Computed properties of NdBC (I4mm)

NdBC was modelled from LaC2 (I4/mmm) by replacing 50% of the C by B in an ordered pattern, then replacing La by Nd.

VASP relaxed the cell in PBEsol, with PBE PAW potentials (B, C, Nd), a 520 eV cutoff, Gaussian smearing of 0.1 eV. A copy was also relaxed with the machine-learned potential PET-OMat-S and r2SCAN (our DFT code).

Computing times, on virtual CPUs of a shared Intel Xeon (Granite Rapids) server
Method | k-points | One run
PBEsol (VASP) | 13×13×13 | not given
r2SCAN (our DFT code) | 13×13×13 | 2.3 min on 2 CPUs
PET-OMat-S | n/a | under 1 s on 1 CPU
One run is the wall time to compute the 3-atom cell from scratch, at fixed geometry with those k-points, plus any analysis of its bands, orbitals and charges, which differs between methods.

A machine-learned potential finds that this structure, once disturbed, distorts and gains at least 394 meV per atom. The formation energy's elemental references include diamond-cubic C. PBEsol: Without U the 4f levels lie too near the Fermi level. r2SCAN: Without U the 4f levels lie too near the Fermi level. The density of states is a broadened average over interpolated bands, and can be 20% or more from the value at the Fermi level itself. Bulk NdBC was computed with parallel spins. At its relaxed geometry under PBEsol, one antiparallel start ends within 15 meV per magnetic atom, so the true order is left open.

The crystal is tetragonal (I4mm). Its primitive cell in extended XYZ format, in Å:
3
Lattice="1.8889 -1.8889 -3.2377 -1.8889 1.8889 -3.2377 1.8889 1.8889 3.2377" pbc="T T T"
B 0 0 -3.92
C 0 0 -2.509
Nd 0 0 -0.047

Formation energy (eV/atom): PBEsol gives 0.212, PET-OMat-S gives 0.108
Spin moment per atom (μB): PBEsol gives 0.96, r2SCAN gives 1.02
Volume per atom (Å³): PBEsol gives 15.40, PET-OMat-S gives 17.34, r2SCAN gives 17.28
Density of states at E_F (states/eV per atom): PBEsol gives 2.33, r2SCAN gives 0.30

It has no band gap in PBEsol, and the states at the Fermi level are mainly Nd f.

At 0 K, PET-OMat-S finds it unstable against strain. In PBEsol it is unstable against its elements.